TaW2S2Se4 (P3m1)

This crystal was modelled from TaSn2S2Se4 (P3m1; itself made from SnSe2 by substitution) by replacing Sn by W.

We optimised the atoms and lattice with plane-wave r2SCAN+rVV10 in VASP, keeping the symmetry. We then ran the hybrid HSE06 (VASP) on the result.

Computing times, on virtual CPUs of a shared Intel Xeon server
Method | k-points | One run
r2SCAN+rVV10 (VASP) | 11×11×2 | 7.4 min on 2 CPUs
TASK (VASP) | 11×11×2 | 4 min on 1 CPU
SCAN (VASP) | 11×11×2 | 9.6 min on 1 CPU
HSE06 (VASP) | 10×10×2 | 23 min on 16 CPUs
One run is the wall time to compute the 9-atom cell from scratch, at fixed geometry with those k-points, plus any analysis of its bands, orbitals and charges, which differs between methods. HSE06 (VASP) takes its exact exchange from every second k-point along each axis.

A machine-learned potential finds that this structure, once disturbed, distorts and gains at least 85 meV per atom. The formation energy's elemental references include the S8 molecule. HSE06 tends to make a metal's bands too wide and its moments too large, so a GGA is often nearer to measurement. The density of states is a broadened average over interpolated bands, and can be 20% or more from the value at the Fermi level itself.

Trigonal, P3m1 (No. 156), with a = 3.357 Å, c = 18.742 Å
S 1b (1/3, 2/3, 0.4205), 1c (2/3, 1/3, 0.9145)
Se 1c (2/3, 1/3, 0.2488), 1b (1/3, 2/3, 0.0814), 1c (2/3, 1/3, 0.5792), 1b (1/3, 2/3, 0.7560)
W 1a (0, 0, 0.9922), 1a (0, 0, 0.6676)
Ta 1a (0, 0, 0.3398)

Property | r2SCAN+rVV10 | HSE06
Formation energy (eV/atom) | −0.621 | n/a
Volume per atom (Å³) | 20.32 | n/a
Density of states at E_F (states/eV per atom) | 0.44 | 0.32

It has no band gap in r2SCAN+rVV10, and the states at the Fermi level are mainly W d, Ta d and Se p. It has none in HSE06 either.